Relaxed structures: Rh3CoNi3Al7

One point defect at a time was put into Rh3CoNi3Al7: Ni-on-Al antisite (site 4 of 7); Ni vacancy (next to 8 Al, 2 Co and 4 Rh). The perfect cell has 28 atoms. Its lattice was held, and the atoms relaxed.

Rh3CoNi3Al7 (P1), relaxed in r2SCAN:
28
Lattice="-1.0946 -4.1642 4.9489 1.0946 -4.1642 -4.9489 8.4696 2.0821 -0.1688" pbc="T T T"
Al 5.545 -4.164 -3.267
Ni 3.048 -4.164 -2.868
Al 8.969 -2.082 -2.679
Ni 6.447 -2.081 -2.211
Al 4.03 -2.082 -1.857
Rh 1.538 -6.246 -1.459
Rh 1.538 -2.082 -1.459
Al 7.474 -4.164 -1.278
Al 7.474 0 -1.278
Rh 4.99 -4.164 -0.773
Rh 4.99 0 -0.773
Al 2.524 -4.164 -0.349
Al 2.524 0 -0.349
Rh 8.458 -2.082 -0.191
Al 5.942 -6.246 0.303
Al 5.942 -2.082 0.303
Co 3.487 -6.247 0.662
Co 3.487 -2.082 0.662
Al 1.03 -6.246 1.034
Al 1.03 -2.082 1.034
Ni 7.011 -4.165 1.21
Ni 7.011 0 1.21
Al 4.45 -4.164 1.682
Ni 1.953 -4.164 2.081
Al 7.874 -2.082 2.27
Ni 5.353 -2.081 2.738
Al 2.935 -2.082 3.092
Rh 7.363 -2.082 4.758

Rh3CoNi3Al7 (P1), relaxed in PBEsol:
28
Lattice="-1.0934 -4.16 4.9421 1.0934 -4.16 -4.9421 8.4603 2.08 -0.1685" pbc="T T T"
Al 5.535 -4.16 -3.266
Ni 3.036 -4.16 -2.853
Al 8.96 -2.08 -2.675
Ni 6.439 -2.079 -2.203
Al 4.024 -2.08 -1.856
Rh 1.532 -6.24 -1.454
Rh 1.532 -2.08 -1.454
Al 7.466 -4.16 -1.28
Al 7.466 0 -1.28
Rh 4.989 -4.16 -0.777
Rh 4.989 0 -0.777
Al 2.522 -4.16 -0.344
Al 2.522 0 -0.344
Rh 8.448 -2.08 -0.191
Al 5.935 -6.24 0.304
Al 5.935 -2.08 0.304
Co 3.488 -6.24 0.656
Co 3.488 -2.08 0.656
Al 1.033 -6.24 1.035
Al 1.033 -2.08 1.035
Ni 7.008 -4.161 1.201
Ni 7.008 -0.001 1.201
Al 4.442 -4.16 1.677
Ni 1.942 -4.16 2.089
Al 7.867 -2.08 2.267
Ni 5.346 -2.079 2.739
Al 2.93 -2.08 3.086
Rh 7.355 -2.08 4.751

A neutral Ni-on-Al antisite (site 4 of 7) in Rh3CoNi3Al7 (P1), 28-atom cell, relaxed in r2SCAN:
28
Lattice="-1.0946 -4.1642 4.9489 1.0946 -4.1642 -4.9489 8.4696 2.0821 -0.1688" pbc="T T T"
Al 5.545 -4.164 -3.272
Ni 3.041 -4.165 -2.858
Al 9.002 -2.083 -2.66
Ni 6.44 -2.07 -2.219
Al 4.015 -2.11 -1.833
Rh 1.538 -6.251 -1.472
Rh 1.539 -2.078 -1.474
Al 7.471 -4.165 -1.283
Al 7.471 0.001 -1.289
Rh 5.008 -4.167 -0.781
Rh 4.99 0.001 -0.783
Ni 2.534 -4.163 -0.294
Al 2.519 0 -0.343
Rh 8.447 -2.08 -0.2
Al 5.948 -6.249 0.304
Al 5.953 -2.081 0.298
Co 3.489 -6.255 0.665
Co 3.492 -2.071 0.664
Al 1.051 -6.208 1.012
Al 1.056 -2.12 1.012
Ni 7.011 -4.17 1.206
Ni 7.022 0.006 1.2
Al 4.393 -4.163 1.646
Ni 1.94 -4.165 2.116
Al 7.877 -2.082 2.273
Ni 5.344 -2.094 2.734
Al 2.918 -2.056 3.116
Rh 7.364 -2.082 4.766

A neutral Ni-on-Al antisite (site 4 of 7) in Rh3CoNi3Al7 (P1), 28-atom cell, relaxed in PBEsol:
28
Lattice="-1.0934 -4.16 4.9421 1.0934 -4.16 -4.9421 8.4603 2.08 -0.1685" pbc="T T T"
Al 5.537 -4.16 -3.27
Ni 3.029 -4.161 -2.842
Al 8.996 -2.08 -2.655
Ni 6.431 -2.068 -2.212
Al 4.007 -2.11 -1.83
Rh 1.532 -6.243 -1.468
Rh 1.534 -2.077 -1.47
Al 7.464 -4.161 -1.285
Al 7.463 0.002 -1.293
Rh 5.003 -4.163 -0.782
Rh 4.989 0.001 -0.788
Ni 2.531 -4.159 -0.291
Al 2.518 0 -0.338
Rh 8.439 -2.077 -0.201
Al 5.942 -6.243 0.306
Al 5.946 -2.079 0.299
Co 3.491 -6.25 0.66
Co 3.494 -2.068 0.658
Al 1.057 -6.198 1.011
Al 1.062 -2.122 1.01
Ni 7.009 -4.166 1.197
Ni 7.021 0.006 1.192
Al 4.377 -4.159 1.638
Ni 1.93 -4.16 2.121
Al 7.868 -2.08 2.271
Ni 5.336 -2.092 2.734
Al 2.911 -2.052 3.113
Rh 7.356 -2.081 4.76

A neutral Ni vacancy (next to 8 Al, 2 Co and 4 Rh) in Rh3CoNi3Al7 (P1), 28-atom cell, relaxed in r2SCAN:
27
Lattice="-1.0946 -4.1642 4.9489 1.0946 -4.1642 -4.9489 8.4696 2.0821 -0.1688" pbc="T T T"
Al 5.475 -4.163 -3.266
Al 0.585 -4.165 -2.504
Ni 6.433 -2.085 -2.202
Al 4.008 -2.148 -1.891
Rh 1.527 -6.295 -1.431
Rh 1.526 -2.033 -1.426
Al 7.489 -4.147 -1.29
Al 7.464 -0.014 -1.271
Rh 5.056 -4.172 -0.753
Rh 4.961 0.004 -0.786
Al 2.549 -4.163 -0.435
Al 2.493 -0.001 -0.252
Rh 0.016 -4.167 -0.015
Al 5.93 -6.265 0.319
Al 5.954 -2.066 0.29
Co 3.503 -6.203 0.627
Co 3.507 -2.125 0.62
Al 1.051 -6.309 1.075
Al 1.049 -2.018 1.069
Ni 7.031 -4.166 1.245
Ni 7.023 0.002 1.204
Al 4.445 -4.166 1.682
Ni 1.959 -4.165 2.07
Al 7.874 -2.081 2.268
Ni 5.331 -2.079 2.702
Al 2.911 -2.018 3.05
Rh 7.289 -2.076 4.747

A neutral Ni vacancy (next to 8 Al, 2 Co and 4 Rh) in Rh3CoNi3Al7 (P1), 28-atom cell, relaxed in PBEsol:
27
Lattice="-1.0934 -4.16 4.9421 1.0934 -4.16 -4.9421 8.4603 2.08 -0.1685" pbc="T T T"
Al 5.466 -4.158 -3.261
Al 0.592 -4.161 -2.503
Ni 6.423 -2.084 -2.193
Al 4.001 -2.147 -1.889
Rh 1.521 -6.288 -1.426
Rh 1.519 -2.033 -1.421
Al 7.48 -4.142 -1.293
Al 7.455 -0.015 -1.275
Rh 4.958 0.004 -0.787
Rh 5.051 -4.166 -0.749
Al 2.547 -4.159 -0.432
Al 2.491 -0.001 -0.254
Rh 0.017 -4.163 -0.017
Al 5.924 -6.259 0.321
Al 5.948 -2.063 0.294
Co 3.502 -6.199 0.622
Co 3.505 -2.119 0.616
Al 1.053 -6.303 1.074
Al 1.051 -2.017 1.069
Ni 7.03 -4.165 1.234
Ni 7.022 0.004 1.195
Al 4.435 -4.161 1.68
Ni 1.949 -4.161 2.078
Al 7.866 -2.08 2.262
Ni 5.32 -2.074 2.708
Al 2.905 -2.014 3.047
Rh 7.283 -2.075 4.735
